Relaxed structures: Y8Pt3PSe4

One point defect at a time was put into Y8Pt3PSe4: Se vacancy (site 2 of 2); Y vacancy (next to 1 P, 2 Pt and 3 Se). The perfect cell has 32 atoms. Its lattice was held, and the atoms relaxed.

Y8Pt3PSe4 (R-3m), relaxed in r2SCAN:
{"group": "R-3m", "cell": {"a": 8.047, "c": 20.812}, "sites": [["P", "3b", 0, 0, 0.5], ["Pt", "9d", 0, 0.5, 0.5], ["Se", "3a", 0, 0, 0], ["Se", "9e", 0, 0.5, 0], ["Y", "6c", 0, 0, 0.2438], ["Y", "18h", 0.0022, 0.5011, 0.7555]]}

A neutral Se vacancy (site 2 of 2) in Y8Pt3PSe4 (R-3m), 32-atom cell, relaxed in r2SCAN:
{"group": "C2/m", "cell": {"a": 13.939, "b": 8.047, "c": 14.632, "beta": 108.51}, "sites": [["P", "4i", 0.2492, 0.5, 0.2509], ["Pt", "4i", 0.2475, 0.5, 0.748], ["Pt", "8j", 0.0006, 0.2478, 0.7482], ["Se", "2a", 0, 0, 0], ["Se", "2b", 0, 0.5, 0], ["Se", "2d", 0, 0.5, 0.5], ["Se", "4e", 0.25, 0.25, 0], ["Se", "4f", 0.25, 0.25, 0.5], ["Y", "4i", 0.12, 0.5, 0.3673], ["Y", "4i", 0.1207, 0.5, 0.8644], ["Y", "4i", 0.1221, 0, 0.8664], ["Y", "4i", 0.1236, 0, 0.3647], ["Y", "8j", 0.127, 0.247, 0.1345], ["Y", "8j", 0.1277, 0.2505, 0.6322]]}

A neutral Se vacancy (site 2 of 2) in Y8Pt3PSe4 (R-3m), 32-atom cell, relaxed in PBEsol:
{"group": "C2/m", "cell": {"a": 13.779, "b": 7.955, "c": 14.411, "beta": 108.58}, "sites": [["P", "4i", 0.2499, 0, 0.7489], ["Pt", "4i", 0.2473, 0.5, 0.7476], ["Pt", "8j", 0.0006, 0.2492, 0.7482], ["Se", "2a", 0, 0, 0], ["Se", "2b", 0, 0.5, 0], ["Se", "2d", 0, 0.5, 0.5], ["Se", "4e", 0.25, 0.25, 0], ["Se", "4f", 0.25, 0.25, 0.5], ["Y", "4i", 0.1217, 0.5, 0.8665], ["Y", "4i", 0.1227, 0.5, 0.3693], ["Y", "4i", 0.1228, 0, 0.8675], ["Y", "4i", 0.123, 0, 0.366], ["Y", "8j", 0.1273, 0.2487, 0.6305], ["Y", "8j", 0.1274, 0.2488, 0.1335]]}

A neutral Y vacancy (next to 1 P, 2 Pt and 3 Se) in Y8Pt3PSe4 (R-3m), 32-atom cell, relaxed in r2SCAN:
31
Lattice="4.0237 6.9693 0 8.0475 0 0 -4.0237 2.3231 -13.8748" pbc="T T T"
Y 4.027 4.625 -12.003
Y -0.008 4.651 -12
Y 2.006 8.134 -12.018
Y 6.055 8.138 -12.003
Pt -2.015 3.469 -10.398
Pt 2 3.492 -10.391
Pt 0.012 6.98 -10.398
P 4.011 6.977 -10.387
Y 3.99 2.343 -8.756
Y 0.006 2.36 -8.719
Y 1.983 5.784 -8.719
Y 6.048 5.801 -8.731
Se 6.024 1.168 -6.884
Se 4.016 4.687 -6.932
Se 8.028 4.657 -6.889
Se 5.997 8.117 -6.932
Y 5.984 3.534 -5.094
Y 4.064 6.946 -5.098
Y 7.979 6.989 -5.094
Pt 0.124 2.444 -3.538
Pt 1.97 5.64 -3.538
P 4.046 2.31 -3.445
Pt 6.025 5.814 -3.45
Y 6.153 1.094 -2.065
Y 2.038 1.171 -1.879
Y 4.028 4.619 -1.879
Y 7.98 4.685 -1.798
Se 4.066 0.013 -0.021
Se 6.045 3.441 -0.021
Se 10.046 3.492 -0.017
Se 4.021 6.971 -0.041

A neutral Y vacancy (next to 1 P, 2 Pt and 3 Se) in Y8Pt3PSe4 (R-3m), 32-atom cell, relaxed in PBEsol:
31
Lattice="3.9775 6.8893 0 7.9551 0 0 -3.9775 2.2964 -13.6594" pbc="T T T"
Y 2 8.031 -11.863
Y -0.014 4.601 -11.816
Y 3.977 4.586 -11.837
Y 5.972 8.041 -11.837
Pt 5.952 3.421 -10.233
Pt 1.979 3.451 -10.226
P 3.967 6.895 -10.225
Pt 7.969 6.914 -10.233
Y 0.002 2.317 -8.575
Y 3.939 2.319 -8.587
Y 1.973 5.729 -8.575
Y 5.973 5.737 -8.583
Se 1.953 1.147 -6.805
Se 5.95 1.158 -6.783
Se 3.961 4.624 -6.805
Se 7.955 4.593 -6.775
Y 5.932 3.481 -5.015
Y 3.998 6.878 -5.027
Y 7.906 6.901 -5.015
Pt 0.177 2.453 -3.521
Pt 1.942 5.51 -3.521
P 3.982 2.294 -3.406
Pt 5.94 5.756 -3.386
Y 6.09 1.077 -2.053
Y 2.011 1.18 -1.824
Y 3.961 4.558 -1.824
Y 7.892 4.63 -1.759
Se 4.026 0.028 -0.027
Se 5.966 3.389 -0.027
Se 9.926 3.455 -0.001
Se 3.969 6.894 -0.038
